Crystal record: MgCd2ZnTe3Se (P1)

MgCd2ZnTe3Se was modelled from MgCd2ZnTe4 (I-4; itself made from MgCdTe2 by substitution) by replacing 25% of the Te by Se in an ordered pattern.

How was it computed?
We optimised the atoms and lattice with plane-wave PBEsol in our DFT code. We then ran the hybrid PBE0@PBE (GPAW) on the result. For comparison we relaxed it with the machine-learned potential MACE-MPA-0.

Computing times, on virtual CPUs of a shared Intel Xeon (Granite Rapids) server
Method | k-points | One run
PBEsol (our DFT code) | 6×6×6 | 5.8 min on 2 CPUs
PBE0@PBE (GPAW) | 3×3×3 | not given
MACE-MPA-0 | n/a | under 1 s on 1 CPU
One run is the wall time to compute the 8-atom cell from scratch, at fixed geometry with those k-points, plus any analysis of its bands, orbitals and charges, which differs between methods.

Spin-orbit coupling is left out of the properties listed below, though the crystal holds Te.

Where are the atoms?
The crystal is triclinic (P1). Its primitive cell in POSCAR format:
MgCd2ZnTe3Se
1.0
-3.1308 3.1359 6.2654
3.1107 -3.1069 6.2408
3.1473 3.1234 -6.2509
Mg Zn Cd Se Te
1 1 2 1 3
Direct
0.9788 0.9753 0.9689
0.7452 0.2679 0.5028
0.2644 0.7449 0.5029
0.5093 0.5062 0.0213
0.6332 0.61 0.5025
0.1077 0.1338 0.4966
0.872 0.3645 0.9772
0.3894 0.8974 0.0278

What does the calculation predict?
Property | Method and value
Band gap (eV) | PBEsol gives 1.05, PBE0@PBE gives 2.59
Formation energy (eV/atom) | PBEsol gives −0.548, MACE-MPA-0 gives −0.636
Volume per atom (Å³) | PBEsol gives 30.62, MACE-MPA-0 gives 32.52
Bulk modulus (GPa) | PBEsol gives 44, MACE-MPA-0 gives 39
Harmonic-mean electron mass (m_e) | PBEsol gives 0.095
Harmonic-mean hole mass (m_e) | PBEsol gives 0.23

In PBEsol the gap is direct; the valence edge is mainly Te p; the conduction edge is mainly Cd s and Te s.

What is known of its stability?
At 0 K, PBEsol finds no imaginary vibration at the zone centre. Its PBEsol energy of mixing from MgCd2ZnTe4 and MgCd2ZnSe4 in the I-4 structure is +7 meV/atom.